Relaxed structures: SrGaSn

In SrGaSn, every Ga atom was replaced by Al or In. Each began in the structure of SrGaSn, and the atoms and the lattice relaxed within its symmetry.

SrGaSn (P63/mmc), relaxed in r2SCAN (VASP):
{"group": "P6_3/mmc", "cell": {"a": 4.562, "c": 18.932}, "sites": [["Ga", "4f", "1/3", "2/3", 0.1609], ["Sn", "4f", "1/3", "2/3", 0.6164], ["Sr", "2a", 0, 0, 0], ["Sr", "2b", 0, 0, 0.25]]}

SrGaSn (P63/mmc), relaxed in vdW-DF-C09 (SIESTA):
{"group": "P6_3/mmc", "cell": {"a": 4.587, "c": 18.316}, "sites": [["Ga", "4f", "1/3", "2/3", 0.1629], ["Sn", "4f", "1/3", "2/3", 0.6151], ["Sr", "2a", 0, 0, 0], ["Sr", "2b", 0, 0, 0.25]]}

SrAlSn (P63/mmc), relaxed in PBEsol (VASP):
{"group": "P6_3/mmc", "cell": {"a": 4.602, "c": 18.123}, "sites": [["Al", "4f", "1/3", "2/3", 0.1582], ["Sn", "4f", "1/3", "2/3", 0.617], ["Sr", "2a", 0, 0, 0], ["Sr", "2b", 0, 0, 0.25]]}

SrInSn (P63/mmc), relaxed in PBEsol (VASP):
{"group": "P6_3/mmc", "cell": {"a": 4.805, "c": 18.229}, "sites": [["In", "4f", "1/3", "2/3", 0.1574], ["Sn", "4f", "1/3", "2/3", 0.609], ["Sr", "2a", 0, 0, 0], ["Sr", "2b", 0, 0, 0.25]]}

SrInSn (P63/mmc), relaxed in vdW-DF-C09 (SIESTA):
{"group": "P6_3/mmc", "cell": {"a": 4.829, "c": 18.19}, "sites": [["In", "4f", "1/3", "2/3", 0.1587], ["Sn", "4f", "1/3", "2/3", 0.6074], ["Sr", "2a", 0, 0, 0], ["Sr", "2b", 0, 0, 0.25]]}

SrAlSn (P63/mmc), held on the lattice of SrGaSn, relaxed in r2SCAN (VASP):
{"group": "P6_3/mmc", "cell": {"a": 4.561, "c": 18.964}, "sites": [["Al", "4f", "1/3", "2/3", 0.1548], ["Sn", "4f", "1/3", "2/3", 0.6165], ["Sr", "2a", 0, 0, 0], ["Sr", "2b", 0, 0, 0.25]]}

SrAlSn (P63/mmc), held on the lattice of SrGaSn, relaxed in PBEsol (VASP):
{"group": "P6_3/mmc", "cell": {"a": 4.559, "c": 18.323}, "sites": [["Al", "4f", "1/3", "2/3", 0.1575], ["Sn", "4f", "1/3", "2/3", 0.6169], ["Sr", "2a", 0, 0, 0], ["Sr", "2b", 0, 0, 0.25]]}
